Relaxed structures: NbWSSe3

The amount of Bi in NbWSSe3 was varied, by putting it in place of one Se atom (site 2 of 3) in cells of 24 and 12 atoms. In each cell the atoms and the lattice relaxed.

NbWSSe3 (P3m1), relaxed in optB88-vdW (CP2K):
{"group": "P3m1", "cell": {"a": 3.386, "c": 12.979}, "sites": [["Nb", "1c", "2/3", "1/3", 0.7403], ["S", "1a", 0, 0, 0.6219], ["Se", "1a", 0, 0, 0.8754], ["Se", "1c", "2/3", "1/3", 0.1256], ["Se", "1c", "2/3", "1/3", 0.3827], ["W", "1a", 0, 0, 0.2541]]}

Bi substituting for Se (site 2 of 3) in NbWSSe3 (P3m1), 8.33% Bi, relaxed in r2SCAN+D3(BJ) (VASP):
{"group": "P3m1", "cell": {"a": 6.694, "c": 12.907}, "sites": [["Bi", "1a", 0, 0, 0.4195], ["Nb", "1a", 0, 0, 0.7445], ["Nb", "3d", 0.5055, 0.011, 0.7429], ["S", "1c", "2/3", "1/3", 0.6212], ["S", "3d", 0.1675, 0.335, 0.6272], ["Se", "1a", 0, 0, 0.119], ["Se", "1c", "2/3", "1/3", 0.88], ["Se", "3d", 0.0019, 0.501, 0.1211], ["Se", "3d", 0.1674, 0.3347, 0.8753], ["Se", "3d", 0.5008, 0.0016, 0.375], ["W", "1c", "2/3", "1/3", 0.248], ["W", "3d", 0.163, 0.3259, 0.2477]]}

Bi substituting for Se (site 2 of 3) in NbWSSe3 (P3m1), 8.33% Bi, relaxed in PBE+D3(BJ) (VASP):
{"group": "P3m1", "cell": {"a": 6.63, "c": 12.635}, "sites": [["Bi", "1a", 0, 0, 0.4285], ["Nb", "1a", 0, 0, 0.7459], ["Nb", "3d", 0.5019, 0.0039, 0.7421], ["S", "1c", "2/3", "1/3", 0.619], ["S", "3d", 0.1662, 0.3324, 0.6224], ["Se", "1a", 0, 0, 0.1135], ["Se", "1c", "2/3", "1/3", 0.8814], ["Se", "3d", 0.0028, 0.5014, 0.116], ["Se", "3d", 0.1675, 0.335, 0.8804], ["Se", "3d", 0.5009, 0.0019, 0.3797], ["W", "1c", "2/3", "1/3", 0.2478], ["W", "3d", 0.1629, 0.3258, 0.2473]]}

Bi substituting for Se (site 2 of 3) in NbWSSe3 (P3m1), 8.33% Bi, relaxed in optB88-vdW (CP2K):
{"group": "P3m1", "cell": {"a": 6.775, "c": 13.196}, "sites": [["Bi", "1a", 0, 0, 0.4198], ["Nb", "1a", 0, 0, 0.744], ["Nb", "3d", 0.5037, 0.0073, 0.7422], ["S", "1c", "2/3", "1/3", 0.6227], ["S", "3d", 0.1672, 0.3344, 0.6272], ["Se", "1a", 0, 0, 0.1206], ["Se", "1c", "2/3", "1/3", 0.8776], ["Se", "3d", 0.0017, 0.5009, 0.1224], ["Se", "3d", 0.1673, 0.3345, 0.8746], ["Se", "3d", 0.5008, 0.0015, 0.3743], ["W", "1c", "2/3", "1/3", 0.2485], ["W", "3d", 0.1631, 0.3262, 0.2481]]}

Bi substituting for Se (site 2 of 3) in NbWSSe3 (P3m1), 16.7% Bi, relaxed in r2SCAN+D3(BJ) (VASP):
12
Lattice="1.6691 -2.891 0 -3.3382 0 0 0 0 -26.0864" pbc="T T T"
Se 0 0 -24.322
Nb 0 -1.927 -22.598
S 0 0 -21.078
Se 0 -1.927 -18.025
W 0 0 -16.376
Se 0 -1.927 -14.725
Se 0 0 -11.568
Nb 0 -1.927 -9.852
S 0 0 -8.317
Bi 0 -1.927 -5.284
W 0 0 -2.995
Se 0 -1.927 -1.379

Bi substituting for Se (site 2 of 3) in NbWSSe3 (P3m1), 16.7% Bi, relaxed in PBE+D3(BJ) (VASP):
12
Lattice="1.6559 -2.8682 0 -3.3119 0 0 0 0 -25.5211" pbc="T T T"
Se 0 0 -23.849
Nb 0 -1.912 -22.108
S 0 0 -20.574
Se 0 -1.912 -17.694
W 0 0 -16.022
Se 0 -1.912 -14.347
Se 0 0 -11.369
Nb 0 -1.912 -9.636
S 0 0 -8.088
Bi 0 -1.912 -5.243
W 0 0 -2.918
Se 0 -1.912 -1.277

Bi substituting for Se (site 2 of 3) in NbWSSe3 (P3m1), 16.7% Bi, relaxed in optB88-vdW (CP2K):
12
Lattice="1.6925 -2.9316 0 -3.3851 0 0 0 0 -26.6159" pbc="T T T"
Se 0 0 -24.791
Nb 0 -1.954 -23.037
S 0 0 -21.499
Se 0 -1.954 -18.394
W 0 0 -16.726
Se 0 -1.954 -15.055
Se 0 0 -11.798
Nb 0 -1.954 -10.052
S 0 0 -8.502
Bi 0 -1.954 -5.381
W 0 0 -3.048
Se 0 -1.954 -1.411
